Tetragonal ScPd7As2 from first principles

The starting structure is a calculated one from the Alexandria database (agm005871387).

Our DFT code relaxed the cell in r2SCAN, with our DFT code's soft PAW datasets, plane waves to 500 eV, Gaussian smearing of 0.1 eV. That geometry also served for the hybrid HSE06 (our DFT code). A copy was also relaxed with PBEsol (our DFT code) and the machine-learned potential PET-OMat-S.

Computing times, on virtual CPUs of a shared AMD EPYC server
Method | k-points | One run
r2SCAN (our DFT code) | 8×8×8 | 73 s on 2 CPUs
r2SCAN (VASP) | 8×8×8 | not given
PBEsol (our DFT code) | 8×8×8 | 54 s on 1 CPU
r2SCAN+D3(BJ) (our DFT code) | 8×8×8 | 58 s on 1 CPU
HSE06 (our DFT code) | 8×8×8 | 72 s on 16 CPUs
HISS (our DFT code) | 8×8×8 | 60 s on 16 CPUs
PET-OMat-S | n/a | under 1 s on 1 CPU
One run is the wall time to compute the 10-atom cell from scratch, at fixed geometry with those k-points, plus any analysis of its bands, orbitals and charges, which differs between methods.

HSE06 tends to make a metal's bands too wide and its moments too large, so a GGA is often nearer to measurement. The density of states is a broadened average over interpolated bands, and can be 20% or more from the value at the Fermi level itself.

The crystal is tetragonal, I4/mmm (No. 139), with a = 4.029 Å, c = 20.093 Å. Its sites are Sc 2a (0, 0, 0); As 4e (0, 0, 0.3281); Pd 2b (0, 0, 1/2), 4d (0, 1/2, 1/4), 8g (0, 1/2, 0.0990).

At 0 K, PBEsol finds no imaginary vibration at the zone centre.

Formation energy (eV/atom): r2SCAN gives −0.618, PBEsol gives −0.598, PET-OMat-S gives −0.586
Volume per atom (Å³): r2SCAN gives 16.31, PBEsol gives 15.94, PET-OMat-S gives 16.73
Bulk modulus (GPa): PBEsol gives 165, PET-OMat-S gives 135
Density of states at E_F (states/eV per atom): r2SCAN gives 0.40, HSE06 gives 0.32, PBEsol gives 0.40
Shear modulus (GPa): PBEsol gives 49, PET-OMat-S gives 42
Debye temperature from elasticity (K): PBEsol gives 297, PET-OMat-S gives 280
Highest phonon at Γ (cm⁻¹): PBEsol gives 239, PET-OMat-S gives 225

It has no band gap in r2SCAN. It has none in HSE06 or HISS either.